Relaxed structures: Al2Si4O11

In Al2Si4O11, a fraction x of the Si atoms was replaced by Sn. Every composition used one cell of 17 atoms with 4 of these sites, and the atoms and the lattice relaxed.

Al2Si4O11 (P-1), relaxed in SCAN+rVV10 (VASP):
{"group": "P-1", "cell": {"a": 5.179, "b": 5.186, "c": 9.319, "alpha": 85.78, "beta": 79.07, "gamma": 61.36}, "sites": [["Al", "2i", 0.188, 0.1874, 0.9998], ["O", "1a", 0, 0, 0], ["O", "2i", 0.0595, 0.2811, 0.3699], ["O", "2i", 0.1162, 0.4899, 0.8745], ["O", "2i", 0.4024, 0.1823, 0.6307], ["O", "2i", 0.4485, 0.0746, 0.1263], ["O", "2i", 0.4615, 0.645, 0.6747], ["Si", "2i", 0.2339, 0.5113, 0.701], ["Si", "2i", 0.4114, 0.1362, 0.3006]]}

Al2SnSi3O11 (P1), relaxed in rVV10 (our DFT code):
17
Lattice="5.284 -0.0123 -0.0253 2.5195 4.6763 0.0183 1.669 -0.0997 9.3687" pbc="T T T"
Al 1.39 0.881 0.031
Al 6.296 3.804 0.034
O 2.546 4.552 0.122
O 2.757 0.379 1.17
O 6.004 2.358 1.174
Si 2.974 0.566 2.803
Si 5.716 2.212 2.781
O 4.299 1.473 3.13
O 1.664 1.332 3.422
O 5.665 3.722 3.427
O 3.273 0.584 5.809
O 8.026 3.855 5.812
O 5.752 2.603 6.332
Sn 3.816 2.357 6.463
Si 6.563 4.011 6.548
O 6.736 4.372 8.166
O 3.153 2.23 8.321

Al2SnSi3O11 (P1), relaxed in SCAN+rVV10 (VASP):
17
Lattice="5.2311 -0.0078 -0.0395 2.4981 4.6274 -0.0046 1.6263 -0.1286 9.2247" pbc="T T T"
Al 1.378 0.873 0.022
Al 6.223 3.763 0.006
O 2.513 4.511 0.078
O 5.97 2.327 1.139
O 2.725 0.353 1.151
Si 5.682 2.178 2.729
Si 2.964 0.547 2.765
O 4.288 1.429 3.056
O 1.679 1.321 3.372
O 5.618 3.671 3.357
O 3.217 0.575 5.702
O 7.906 3.789 5.685
O 5.641 2.576 6.21
Sn 3.739 2.321 6.354
Si 6.461 3.958 6.407
O 6.636 4.313 8.008
O 3.073 2.18 8.175

Al2SnSi3O11 (P1), relaxed in HSE06+D3(BJ) (our DFT code):
17
Lattice="5.2152 -0.0072 -0.0219 2.4912 4.611 0.0245 1.6528 -0.0871 9.3061" pbc="T T T"
Al 1.373 0.876 0.031
Al 6.212 3.757 0.039
O 2.514 4.494 0.112
O 2.716 0.356 1.158
O 5.947 2.323 1.167
Si 2.94 0.544 2.769
Si 5.651 2.171 2.751
O 4.249 1.44 3.071
O 1.647 1.296 3.383
O 5.602 3.658 3.395
O 3.257 0.613 5.788
O 7.927 3.803 5.811
O 5.658 2.608 6.341
Sn 3.769 2.342 6.455
Si 6.486 3.981 6.528
O 6.66 4.35 8.122
O 3.104 2.22 8.266

Al2Sn2Si2O11 (P-1), relaxed in rVV10 (our DFT code):
{"group": "P-1", "cell": {"a": 5.362, "b": 5.471, "c": 9.52, "alpha": 88.6, "beta": 83.87, "gamma": 61.9}, "sites": [["Al", "2i", 0.1819, 0.1876, 0.9986], ["O", "1a", 0, 0, 0], ["O", "2i", 0.0872, 0.1672, 0.3663], ["O", "2i", 0.116, 0.4897, 0.889], ["O", "2i", 0.3555, 0.1452, 0.6261], ["O", "2i", 0.4168, 0.4073, 0.3475], ["O", "2i", 0.4535, 0.0704, 0.1275], ["Si", "2i", 0.402, 0.1248, 0.3023], ["Sn", "2i", 0.2562, 0.5202, 0.6926]]}

Al2Sn2Si2O11 (P-1), relaxed in SCAN+rVV10 (VASP):
{"group": "P-1", "cell": {"a": 5.31, "b": 5.411, "c": 9.386, "alpha": 88.82, "beta": 83.79, "gamma": 61.66}, "sites": [["Al", "2i", 0.1827, 0.188, 0.9982], ["O", "1a", 0, 0, 0], ["O", "2i", 0.089, 0.1696, 0.3663], ["O", "2i", 0.1131, 0.4906, 0.8881], ["O", "2i", 0.3541, 0.1466, 0.6262], ["O", "2i", 0.4221, 0.4058, 0.3472], ["O", "2i", 0.4557, 0.0684, 0.1273], ["Si", "2i", 0.4044, 0.1246, 0.3028], ["Sn", "2i", 0.2541, 0.5208, 0.6922]]}

Al2Sn2Si2O11 (P-1), relaxed in HSE06+D3(BJ) (our DFT code):
{"group": "P-1", "cell": {"a": 5.297, "b": 5.381, "c": 9.52, "alpha": 87.65, "beta": 84.06, "gamma": 61.63}, "sites": [["Al", "2i", 0.1826, 0.1877, 0.9988], ["O", "1a", 0, 0, 0], ["O", "2i", 0.0959, 0.1589, 0.3614], ["O", "2i", 0.1084, 0.4947, 0.8892], ["O", "2i", 0.3505, 0.1614, 0.6281], ["O", "2i", 0.4319, 0.3945, 0.3357], ["O", "2i", 0.4588, 0.0585, 0.1264], ["Si", "2i", 0.4104, 0.1136, 0.2985], ["Sn", "2i", 0.247, 0.5307, 0.6982]]}

Al2Sn3SiO11 (P1), relaxed in HSE06+D3(BJ) (our DFT code):
17
Lattice="5.3757 0.0328 -0.2233 2.6035 4.8439 -0.0632 1.3491 -0.0653 9.1935" pbc="T T T"
O 6.26 2.432 0.759
O 2.782 0.228 1.003
Sn 5.607 2.337 2.569
Sn 2.884 0.613 2.971
O 3.755 2.337 3.102
O 6.426 3.866 3.387
O 1.038 0.71 3.498
O 3.293 0.751 5.477
O 7.964 4.013 5.586
O 5.533 2.943 5.89
Si 6.474 4.237 6.153
Sn 3.705 2.5 6.267
O 6.551 4.532 7.763
O 3.05 2.281 8.059
Al 7.854 3.897 8.946
Al 2.801 0.795 9.095
O 3.952 4.73 9.057

Al2Sn4O11 (P-1), relaxed in SCAN+rVV10 (VASP):
{"group": "P-1", "cell": {"a": 4.012, "b": 5.522, "c": 10.401, "alpha": 99.98, "beta": 90.22, "gamma": 111.28}, "sites": [["Al", "2i", 0.0916, 0.7561, 0.0537], ["O", "1a", 0, 0, 0], ["O", "2i", 0.1574, 0.2939, 0.6484], ["O", "2i", 0.1897, 0.3905, 0.2799], ["O", "2i", 0.2294, 0.5603, 0.921], ["O", "2i", 0.4027, 0.8174, 0.5704], ["O", "2i", 0.4147, 0.912, 0.1898], ["Sn", "2i", 0.352, 0.6868, 0.7471], ["Sn", "2i", 0.3808, 0.7819, 0.3715]]}
